Relaxed structures: CdO

A uniaxial stress strained CdO along [1-100]. Positive strain is tensile. The atoms and the rest of the lattice relaxed, so that the only stress is the imposed one.

CdO (P63mc), relaxed in SOGGA (VASP):
{"group": "P6_3mc", "cell": {"a": 3.641, "c": 5.638}, "sites": [["Cd", "2b", "1/3", "2/3", 0.5049], ["O", "2b", "1/3", "2/3", 0.8978]]}

CdO (P63mc), relaxed in vdW-DF (SIESTA):
{"group": "P6_3mc", "cell": {"a": 3.731, "c": 5.884}, "sites": [["Cd", "2b", "1/3", "2/3", 0.5082], ["O", "2b", "1/3", "2/3", 0.8945]]}

CdO (P63mc), -1% uniaxial strain along [1-100], relaxed in r2SCAN (VASP):
{"group": "Cmc2_1", "cell": {"a": 3.679, "b": 6.286, "c": 5.695}, "sites": [["Cd", "4a", 0, 0.3322, 0.494], ["O", "4a", 0, 0.3319, 0.1033]]}

CdO (P63mc), -1% uniaxial strain along [1-100], relaxed in PBEsol (Quantum ESPRESSO):
{"group": "Cmc2_1", "cell": {"a": 3.639, "b": 6.211, "c": 5.689}, "sites": [["Cd", "4a", 0, 0.1678, 0.5077], ["O", "4a", 0, 0.1683, 0.895]]}

CdO (P63mc), -1% uniaxial strain along [1-100], relaxed in SOGGA (VASP):
{"group": "Cmc2_1", "cell": {"a": 3.655, "b": 6.241, "c": 5.672}, "sites": [["Cd", "4a", 0, 0.3323, 0.4936], ["O", "4a", 0, 0.3317, 0.1037]]}

CdO (P63mc), -1% uniaxial strain along [1-100], relaxed in vdW-DF (SIESTA):
{"group": "Cmc2_1", "cell": {"a": 3.75, "b": 6.398, "c": 5.904}, "sites": [["Cd", "4a", 0, 0.1676, 0.509], ["O", "4a", 0, 0.1684, 0.8937]]}

CdO (P63mc), +1% uniaxial strain along [1-100], relaxed in r2SCAN (VASP):
{"group": "Cmc2_1", "cell": {"a": 3.654, "b": 6.413, "c": 5.621}, "sites": [["Cd", "4a", 0, 0.3343, 0.4973], ["O", "4a", 0, 0.3347, 0.1]]}

CdO (P63mc), +1% uniaxial strain along [1-100], relaxed in PBEsol (Quantum ESPRESSO):
{"group": "Cmc2_1", "cell": {"a": 3.607, "b": 6.337, "c": 5.633}, "sites": [["Cd", "4a", 0, 0.3344, 0.4948], ["O", "4a", 0, 0.3348, 0.1025]]}

CdO (P63mc), +1% uniaxial strain along [1-100], relaxed in SOGGA (VASP):
{"group": "Cmc2_1", "cell": {"a": 3.63, "b": 6.367, "c": 5.596}, "sites": [["Cd", "4a", 0, 0.3344, 0.4969], ["O", "4a", 0, 0.3345, 0.1004]]}

CdO (P63mc), +1% uniaxial strain along [1-100], relaxed in vdW-DF (SIESTA):
{"group": "Cmc2_1", "cell": {"a": 3.715, "b": 6.527, "c": 5.859}, "sites": [["Cd", "4a", 0, 0.3342, 0.4929], ["O", "4a", 0, 0.335, 0.1044]]}

CdO (P63mc), +2% uniaxial strain along [1-100], relaxed in r2SCAN (VASP):
{"group": "Cmc2_1", "cell": {"a": 3.655, "b": 6.476, "c": 5.552}, "sites": [["Cd", "4a", 0, 0.3352, 0.5005], ["O", "4a", 0, 0.3356, 0.0968]]}

CdO (P63mc), +2% uniaxial strain along [1-100], relaxed in PBEsol (Quantum ESPRESSO):
{"group": "Cmc2_1", "cell": {"a": 3.594, "b": 6.4, "c": 5.597}, "sites": [["Cd", "4a", 0, 0.3354, 0.4964], ["O", "4a", 0, 0.3361, 0.1009]]}

CdO (P63mc), +2% uniaxial strain along [1-100], relaxed in SOGGA (VASP):
{"group": "Cmc2_1", "cell": {"a": 3.625, "b": 6.431, "c": 5.541}, "sites": [["Cd", "4a", 0, 0.335, 0.4994], ["O", "4a", 0, 0.3359, 0.0979]]}

CdO (P63mc), +2% uniaxial strain along [1-100], relaxed in vdW-DF (SIESTA):
{"group": "Cmc2_1", "cell": {"a": 3.698, "b": 6.592, "c": 5.836}, "sites": [["Cd", "4a", 0, 0.335, 0.4938], ["O", "4a", 0, 0.3365, 0.1035]]}

CdO (P63mc), +2% uniaxial strain along [1-100], other dimensions held, relaxed in r2SCAN (VASP):
{"group": "Cmc2_1", "cell": {"a": 3.666, "b": 6.476, "c": 5.661}, "sites": [["Cd", "4a", 0, 0.3348, 0.4969], ["O", "4a", 0, 0.3353, 0.1004]]}

CdO (P63mc), +2% uniaxial strain along [1-100], other dimensions held, relaxed in PBEsol (Quantum ESPRESSO):
{"group": "Cmc2_1", "cell": {"a": 3.622, "b": 6.4, "c": 5.663}, "sites": [["Cd", "4a", 0, 0.3348, 0.4948], ["O", "4a", 0, 0.3353, 0.1025]]}

CdO (P63mc), +2% uniaxial strain along [1-100], other dimensions held, relaxed in SOGGA (VASP):
{"group": "Cmc2_1", "cell": {"a": 3.64, "b": 6.431, "c": 5.641}, "sites": [["Cd", "4a", 0, 0.3346, 0.4963], ["O", "4a", 0, 0.3355, 0.101]]}

CdO (P63mc), +2% uniaxial strain along [1-100], other dimensions held, relaxed in vdW-DF (SIESTA):
{"group": "Cmc2_1", "cell": {"a": 3.731, "b": 6.592, "c": 5.883}, "sites": [["Cd", "4a", 0, 0.3343, 0.4931], ["O", "4a", 0, 0.3357, 0.1042]]}
